Trigonal SrSnF6 from first principles

The starting structure is a calculated one from the Alexandria database (agm005731452).

Our DFT code relaxed the cell in r2SCAN, with our DFT code's soft PAW datasets, plane waves to 500 eV, Gaussian smearing of 0.02 eV. That geometry also served for the hybrid HSE06 (our DFT code). A copy was also relaxed with PBEsol (our DFT code) and the machine-learned potential SevenNet-l3i5.

Computing times, on virtual CPUs of a shared AMD EPYC server
Method | k-points | One run
r2SCAN (our DFT code) | 5×5×5 | 28 s on 1 CPU
PBEsol (our DFT code) | 5×5×5 | 19 s on 1 CPU
r2SCAN+D3(BJ)-ATM (our DFT code) | 5×5×5 | 18 s on 1 CPU
HLE17 (VASP) | 5×5×5 | not given
HSE06 (our DFT code) | 3×3×3 | 36 s on 1 CPU
r2SCANh (our DFT code) | 3×3×3 | 49 s on 1 CPU
HSE06+BSE (VASP) | 5×5×4 | not given
SevenNet-l3i5 | n/a | under 1 s on 1 CPU
One run is the wall time to compute the 8-atom cell from scratch, at fixed geometry with those k-points, plus any analysis of its bands, orbitals and charges, which differs between methods. The time of a method with +BSE in its name includes its semilocal bands and screening, but not the run whose gap it borrows.

Property | r2SCAN | HSE06 | PBEsol | SevenNet-l3i5
Band gap (eV) | 6.60 | 8.04 | 5.61 | n/a
Formation energy (eV/atom) | −3.316 | n/a | −3.071 | −3.108
Volume per atom (Å³) | 17.12 | n/a | 17.33 | 18.07
Mean static permittivity | 6.0 | n/a | 5.9 | n/a
Bulk modulus (GPa) | n/a | n/a | 26 | 25
Harmonic-mean electron mass (m_e) | 0.692 | n/a | 0.723 | n/a
Long-wavelength refractive index | 1.40 | n/a | 1.44 | n/a
Shear modulus (GPa) | n/a | n/a | 13 | 12
Debye temperature from elasticity (K) | n/a | n/a | 232 | 232

In r2SCAN the gap is nearly direct; the valence edge is mainly F p; the conduction edge is mainly Sr s and Sn s. HLE17 in the program VASP disagrees on the harmonic-mean electron mass, giving 1.089 m_e. Excitons were added by the Bethe-Salpeter equation (HSE06+BSE, in VASP), on PBEsol bands moved rigidly to the gap of HSE06. In tests, such excitons' binding energies lay up to 35% above those of published calculations. The ions are held still. In a polar crystal their screening weakens the real binding, at times severalfold if it is well under 1 eV. The equation's k-mesh and limited bands can put its refractive index 5% off, or 10% near the absorption edge. HSE06's gap is often 1 to 3 eV too narrow in a wide-gap crystal, and about 1 eV in a thin film, which puts the excitons too low by as much, and an index up to 15% too high. In HSE06+BSE, the lowest direct exciton's binding energy is 2.88 eV, the lowest bright exciton's energy is 5.59 eV and the mean refractive index at 589 nm is 1.48. The binding energy counts from the smallest direct gap, and that exciton is dark or weak.

At 0 K, r2SCAN finds no imaginary vibration at the zone centre.

data_SrSnF6
_symmetry_space_group_name_H-M 'P312'
_symmetry_Int_Tables_number 149
_cell_length_a 5.453
_cell_length_b 5.453
_cell_length_c 5.32
_cell_angle_alpha 90
_cell_angle_beta 90
_cell_angle_gamma 120
loop_
_atom_site_label
_atom_site_fract_x
_atom_site_fract_y
_atom_site_fract_z
F1 0.0457 0.3708 0.2808
Sr1 0 0 0
Sn1 0.3333 0.6667 0.5

Sr has 6 F at 2.42 Å; Sn has 6 F at 1.97 Å.